Computed properties of SbGa3Se4S2 (Cm)

SbGa3Se4S2 was derived from InGa3Se4Te2 (Cm; itself made from Ga2Se3 by substitution) by replacing In by Sb, then replacing Te by S.

How was it computed?
HSE06: hybrid DFT, gave the structure
r2SCAN: meta-GGA DFT, relaxed for itself
PET-MAD-S 1.6: machine-learned potential, relaxed for itself

Computing times, on virtual CPUs of a shared AMD EPYC server
Method | k-points | One run
HSE06 | 4×4×4 | 64 s on 4 CPUs
r2SCAN | 7×7×7 | 2.7 min on 2 CPUs
PET-MAD-S 1.6 | n/a | under 1 s on 1 CPU
One run is the wall time to compute the 10-atom cell from scratch, at fixed geometry with those k-points, plus any analysis of its bands, orbitals and charges, which differs between methods. Semilocal runs correct the energies, forces and stresses of HSE06 for a coarse k-mesh, and a single run's time leaves them out.

A machine-learned potential finds that this structure, once disturbed, distorts and gains at least 25 meV per atom. Spin-orbit coupling is left out of the properties listed below, though the crystal holds Sb. The formation energy's elemental references include the S8 molecule. The HSE06 k-mesh is coarse, which can put its gap about 0.05 eV off.

What does the calculation predict?
Property | Method and value
Band gap (eV) | HSE06 gives 1.64, r2SCAN gives 1.06
Formation energy (eV/atom) | HSE06 gives −0.542, r2SCAN gives −0.562, PET-MAD-S 1.6 gives −0.564
Volume per atom (Å³) | HSE06 gives 26.95, r2SCAN gives 26.40, PET-MAD-S 1.6 gives 26.19
Harmonic-mean electron mass (m_e) | r2SCAN gives 0.713

What is known of its stability?
At 0 K, HSE06 finds no imaginary vibration at the zone centre, though PBEsol in a DFT program finds it unstable against strain.

Where are the atoms?
The crystal is monoclinic (Cm). Its primitive cell in POSCAR format:
SbGa3Se4S2
1.0
0 -3.8229 0
-6.7674 1.9115 0.614
-0.6123 1.9115 -10.3615
Ga Se Sb S
3 4 1 2
Direct
0.8236 0.7211 0.9261
0.8497 0.3018 0.3975
0.1552 0.2454 0.065
0.3364 0.1718 0.5011
0.9632 0.0561 0.8704
0.3319 0.6104 0.0534
0.0252 0.6534 0.3971
0.1976 0.7663 0.6288
0.6393 0.5516 0.727
0.6778 0.1721 0.1836